Relaxed structures: GdTaO4

Films of GdTaO4 with (010) faces were cut to different thicknesses. Each has the bulk's composition, and bare surfaces. The in-plane lattice was held at the bulk's, and all atoms relaxed.

The (010) surface of GdTaO4 (P2/c), 5.5 Å film, spin-polarized, relaxed in PBEsol:
12
Lattice="5.3312 0 0 -0.6229 5.111 0 0 0 17.5459" pbc="T T F"
O 0.051 1.473 6.505
O 1.991 3.638 6.505
Gd 3.998 0 7.439
Ta 1.021 2.555 7.618
O 2.402 1.331 8.318
O -0.36 3.78 8.318
O 5.068 1.331 9.228
O 2.306 3.78 9.228
Ta 3.687 2.556 9.927
Gd 1.333 0 10.107
O 2.717 1.473 11.04
O 4.657 3.638 11.04

The (010) surface of GdTaO4 (P2/c), 10.9 Å film, spin-polarized, relaxed in PBEsol:
24
Lattice="5.3312 0 0 -0.6229 5.111 0 0 0 23.02" pbc="T T F"
O 0.083 1.453 6.491
O 1.96 3.658 6.491
Gd 3.998 0 7.414
Ta 1.021 2.555 7.624
O 2.444 1.349 8.342
O -0.402 3.762 8.342
O 5.12 1.385 9.156
O 2.254 3.726 9.156
Ta 3.687 2.556 9.821
Gd 1.333 0 10.212
O 3.025 1.294 11.021
O 4.349 3.817 11.021
O 0.36 1.294 11.999
O 1.683 3.817 11.999
Gd 3.998 0 12.808
Ta 1.021 2.555 13.199
O 2.455 1.385 13.864
O -0.412 3.725 13.864
O 5.11 1.349 14.678
O 2.264 3.762 14.678
Ta 3.687 2.556 15.396
Gd 1.333 0 15.606
O 2.749 1.453 16.529
O 4.625 3.658 16.529

The (010) surface of GdTaO4 (P2/c), 16.4 Å film, spin-polarized, relaxed in PBEsol:
36
Lattice="5.3312 0 0 -0.6229 5.111 0 0 0 28.494" pbc="T T F"
O 0.084 1.453 6.489
O 1.958 3.658 6.489
Gd 3.998 0 7.413
Ta 1.021 2.555 7.622
O 2.444 1.35 8.343
O -0.401 3.761 8.343
O 5.116 1.384 9.15
O 2.258 3.727 9.15
Ta 3.687 2.556 9.817
Gd 1.333 0 10.211
O 3.032 1.298 11.026
O 4.342 3.813 11.026
O 0.388 1.283 11.983
O 1.655 3.828 11.983
Gd 3.998 0 12.792
Ta 1.021 2.555 13.198
O 2.461 1.382 13.901
O -0.418 3.729 13.901
O 5.126 1.382 14.593
O 2.248 3.729 14.593
Ta 3.687 2.556 15.296
Gd 1.333 0 15.702
O 3.053 1.283 16.511
O 4.32 3.828 16.511
O 0.367 1.298 17.468
O 1.676 3.813 17.468
Gd 3.998 0 18.283
Ta 1.021 2.555 18.677
O 2.451 1.384 19.344
O -0.408 3.727 19.344
O 5.109 1.35 20.151
O 2.265 3.761 20.151
Ta 3.687 2.556 20.872
Gd 1.333 0 21.081
O 2.75 1.453 22.005
O 4.624 3.658 22.005
